Crystal record: TaV2C3 (P-6m2)

This crystal was derived from TaNb2N3 (P3m1; itself made from NbN by substitution) by replacing N by C, then replacing Nb by V.

Method
PBEsol: plane-wave DFT (VASP), gave the structure
SevenNet-l3i5: machine-learned potential, relaxed for itself

Computing times, on virtual CPUs of a shared server
Method | k-points | One run
PBEsol (VASP) | 10×10×3 | not given
r2SCAN (GPAW) | 10×10×3 | 4.7 min on 6 CPUs
SevenNet-l3i5 | n/a | 1 s on 1 CPU
One run is the wall time to compute the 12-atom cell from scratch, at fixed geometry with those k-points, plus any analysis of its bands, orbitals and charges, which differs between methods.

The density of states is a broadened average over interpolated bands, and can be 20% or more from the value at the Fermi level itself. The formation energy's elemental references include diamond-cubic C.

Structure
The crystal is hexagonal, P-6m2 (No. 187), with a = 3.541 Å, c = 12.495 Å. Its sites are C 2h (1/3, 2/3, 0.1593), 1e (2/3, 1/3, 0), 2i (2/3, 1/3, 0.3304), 1d (1/3, 2/3, 1/2); V 2i (2/3, 1/3, 0.1598), 1c (1/3, 2/3, 0), 1f (2/3, 1/3, 1/2); Ta 2h (1/3, 2/3, 0.3298).

Stability
At 0 K, local-orbital PBE in the program CP2K finds no imaginary vibration at the zone centre.

Properties
Property | Method and value
Formation energy (eV/atom) | PBEsol gives −0.357, SevenNet-l3i5 gives −0.303
Volume per atom (Å³) | PBEsol gives 11.31, SevenNet-l3i5 gives 11.74
Bulk modulus (GPa) | SevenNet-l3i5 gives 223
Density of states within 0.4 eV of E_F (states/eV per atom) | PBEsol gives 0.56
Highest phonon at Γ (cm⁻¹) | SevenNet-l3i5 gives 698

It has no band gap in PBEsol, and the states at the Fermi level are mainly V d.